Relaxed structures: SrNbNO2

In SrNbNO2, a fraction x of the Nb atoms was replaced by Ta. Every composition used one cell of 10 atoms with 2 of these sites, and the atoms and the lattice relaxed.

SrNbNO2 (I4cm), relaxed in HSE06 (VASP):
{"group": "I4cm", "cell": {"a": 5.562, "c": 8.624}, "sites": [["N", "4a", 0, 0, 0.0277], ["Nb", "4a", 0, 0, 0.2372], ["O", "8c", 0.2047, 0.2953, 0.7701], ["Sr", "4b", 0, 0.5, 0.4982]]}

SrNbNO2 (I4cm), relaxed in PBEsol (VASP):
{"group": "I4cm", "cell": {"a": 5.548, "c": 8.511}, "sites": [["N", "4a", 0, 0, 0.0233], ["Nb", "4a", 0, 0, 0.2401], ["O", "8c", 0.1968, 0.3032, 0.7681], ["Sr", "4b", 0, 0.5, 0.0036]]}

SrNbNO2 (I4cm), relaxed in TPSS (VASP) (doubtful: the pseudopotential, basis or grid may have caused an error):
{"group": "I4cm", "cell": {"a": 5.64, "c": 8.6}, "sites": [["N", "4a", 0, 0, 0.0231], ["Nb", "4a", 0, 0, 0.2395], ["O", "8c", 0.1948, 0.3052, 0.7687], ["Sr", "4b", 0, 0.5, 0.0033]]}

SrNbNO2 (I4cm), relaxed in MS-B86bl (VASP):
{"group": "I4cm", "cell": {"a": 5.596, "c": 8.864}, "sites": [["N", "4a", 0, 0, 0.0305], ["Nb", "4a", 0, 0, 0.2353], ["O", "8c", 0.2075, 0.2925, 0.7717], ["Sr", "4b", 0, 0.5, 0.4941]]}

SrNbNO2 (I4cm), relaxed in TPSSh (VASP):
{"group": "I4cm", "cell": {"a": 5.586, "c": 8.565}, "sites": [["N", "4a", 0, 0, 0.025], ["Nb", "4a", 0, 0, 0.2387], ["O", "8c", 0.2009, 0.2991, 0.7691], ["Sr", "4b", 0, 0.5, 0.0014]]}

SrNbNO2 (I4cm), relaxed in LDA (SIESTA):
{"group": "I4cm", "cell": {"a": 5.511, "c": 8.397}, "sites": [["N", "4a", 0, 0, 0.0202], ["Nb", "4a", 0, 0, 0.2426], ["O", "8c", 0.1923, 0.3077, 0.7672], ["Sr", "4b", 0, 0.5, 0.006]]}

Sr2TaNbN2O4 (I4), relaxed in PBEsol (VASP):
{"group": "I4", "cell": {"a": 5.558, "c": 8.439}, "sites": [["N", "2a", 0, 0, 0.0195], ["N", "2a", 0, 0, 0.522], ["Nb", "2a", 0, 0, 0.7429], ["O", "8c", 0.197, 0.6981, 0.2674], ["Sr", "4b", 0, 0.5, 0.005], ["Ta", "2a", 0, 0, 0.2426]]}

Sr2TaNbN2O4 (I4), relaxed in r2SCAN (VASP):
{"group": "I4", "cell": {"a": 5.585, "c": 8.555}, "sites": [["N", "2a", 0, 0, 0.0225], ["N", "2a", 0, 0, 0.5254], ["Nb", "2a", 0, 0, 0.7404], ["O", "8c", 0.2007, 0.7024, 0.2687], ["Sr", "4b", 0, 0.5, 0.0019], ["Ta", "2a", 0, 0, 0.2397]]}

Sr2TaNbN2O4 (I4), relaxed in TPSS (VASP) (doubtful: the pseudopotential, basis or grid may have caused an error):
{"group": "I4", "cell": {"a": 5.628, "c": 8.523}, "sites": [["N", "2a", 0, 0, 0.0204], ["N", "2a", 0, 0, 0.5221], ["Nb", "2a", 0, 0, 0.7425], ["O", "8c", 0.1954, 0.7, 0.268], ["Sr", "4b", 0, 0.5, 0.0043], ["Ta", "2a", 0, 0, 0.2411]]}

Sr2TaNbN2O4 (I4), relaxed in MS-B86bl (VASP):
{"group": "I4", "cell": {"a": 5.603, "c": 8.742}, "sites": [["N", "2a", 0, 0, 0.0257], ["N", "2a", 0, 0, 0.529], ["Nb", "2a", 0, 0, 0.738], ["O", "8c", 0.205, 0.7068, 0.2701], ["Sr", "4b", 0, 0.5, 0.4982], ["Ta", "2a", 0, 0, 0.2372]]}

Sr2TaNbN2O4 (I4), relaxed in TPSSh (VASP):
{"group": "I4", "cell": {"a": 5.593, "c": 8.498}, "sites": [["N", "2a", 0, 0, 0.0212], ["N", "2a", 0, 0, 0.5238], ["Nb", "2a", 0, 0, 0.7411], ["O", "8c", 0.2008, 0.7021, 0.2685], ["Sr", "4b", 0, 0.5, 0.003], ["Ta", "2a", 0, 0, 0.2406]]}

Sr2TaNbN2O4 (I4), relaxed in LDA (SIESTA):
{"group": "I4", "cell": {"a": 5.512, "c": 8.332}, "sites": [["N", "2a", 0, 0, 0.0177], ["N", "2a", 0, 0, 0.5191], ["Nb", "2a", 0, 0, 0.7454], ["O", "8c", 0.1928, 0.6953, 0.2665], ["Sr", "4b", 0, 0.5, 0.0069], ["Ta", "2a", 0, 0, 0.2445]]}

SrTaNO2 (I4cm), relaxed in HSE06 (VASP):
{"group": "I4cm", "cell": {"a": 5.581, "c": 8.446}, "sites": [["N", "4a", 0, 0, 0.0215], ["O", "8c", 0.2045, 0.2955, 0.7682], ["Sr", "4b", 0, 0.5, 0.0031], ["Ta", "4a", 0, 0, 0.2424]]}

SrTaNO2 (I4cm), relaxed in PBEsol (VASP):
{"group": "I4cm", "cell": {"a": 5.568, "c": 8.369}, "sites": [["N", "4a", 0, 0, 0.0182], ["O", "8c", 0.1983, 0.3017, 0.7665], ["Sr", "4b", 0, 0.5, 0.0064], ["Ta", "4a", 0, 0, 0.2458]]}

SrTaNO2 (I4cm), relaxed in TPSS (VASP):
{"group": "I4cm", "cell": {"a": 5.616, "c": 8.445}, "sites": [["N", "4a", 0, 0, 0.0194], ["O", "8c", 0.2009, 0.2991, 0.7672], ["Sr", "4b", 0, 0.5, 0.0053], ["Ta", "4a", 0, 0, 0.2442]]}

SrTaNO2 (I4cm), relaxed in MS-B86bl (VASP):
{"group": "I4cm", "cell": {"a": 5.612, "c": 8.618}, "sites": [["N", "4a", 0, 0, 0.0239], ["O", "8c", 0.206, 0.294, 0.7689], ["Sr", "4b", 0, 0.5, 0.0013], ["Ta", "4a", 0, 0, 0.2403]]}

SrTaNO2 (I4cm), relaxed in TPSSh (VASP):
{"group": "I4cm", "cell": {"a": 5.599, "c": 8.431}, "sites": [["N", "4a", 0, 0, 0.02], ["O", "8c", 0.202, 0.298, 0.7677], ["Sr", "4b", 0, 0.5, 0.0046], ["Ta", "4a", 0, 0, 0.2434]]}
